Relaxed structures: TiIr3

In TiIr3, a fraction x of the Ti atoms was replaced by Hf. Every composition used one cell of 8 atoms with 2 of these sites, and the atoms and the lattice relaxed.

TiIr3 (Pm-3m), relaxed in r2SCAN+rVV10 (VASP):
{"group": "Pm-3m", "cell": {"a": 3.851}, "sites": [["Ir", "3c", 0, 0.5, 0.5], ["Ti", "1a", 0, 0, 0]]}

TiIr3 (Pm-3m), relaxed in MS-PBEl (VASP):
{"group": "Pm-3m", "cell": {"a": 3.834}, "sites": [["Ir", "3c", 0, 0.5, 0.5], ["Ti", "1a", 0, 0, 0]]}

HfTiIr6 (Fm-3m), relaxed in r2SCAN+rVV10 (VASP):
{"group": "Fm-3m", "cell": {"a": 7.79}, "sites": [["Hf", "4a", 0, 0, 0], ["Ir", "24d", 0, 0.25, 0.25], ["Ti", "4b", 0, 0, 0.5]]}

HfTiIr6 (Fm-3m), relaxed in MS-PBEl (VASP):
{"group": "Fm-3m", "cell": {"a": 7.754}, "sites": [["Hf", "4a", 0, 0, 0], ["Ir", "24d", 0, 0.25, 0.25], ["Ti", "4b", 0, 0, 0.5]]}

HfTiIr6 (Fm-3m), relaxed in HSE06 (our DFT code):
{"group": "Fm-3m", "cell": {"a": 7.769}, "sites": [["Hf", "4a", 0, 0, 0], ["Ir", "24d", 0, 0.25, 0.25], ["Ti", "4b", 0, 0, 0.5]]}

HfTiIr6 (Fm-3m), relaxed in HSE12s (our DFT code):
{"group": "Fm-3m", "cell": {"a": 7.752}, "sites": [["Hf", "4a", 0, 0, 0], ["Ir", "24d", 0, 0.25, 0.25], ["Ti", "4b", 0, 0, 0.5]]}

HfTiIr6 (Fm-3m), relaxed in optB88-vdW (CP2K):
{"group": "Fm-3m", "cell": {"a": 7.841}, "sites": [["Hf", "4a", 0, 0, 0], ["Ir", "24d", 0, 0.25, 0.25], ["Ti", "4b", 0, 0, 0.5]]}

HfIr3 (Pm-3m), relaxed in MS-PBEl (VASP):
{"group": "Pm-3m", "cell": {"a": 3.916}, "sites": [["Hf", "1a", 0, 0, 0], ["Ir", "3c", 0, 0.5, 0.5]]}

HfIr3 (Pm-3m), relaxed in HSE12s (our DFT code):
{"group": "Pm-3m", "cell": {"a": 3.923}, "sites": [["Hf", "1a", 0, 0, 0], ["Ir", "3c", 0, 0.5, 0.5]]}
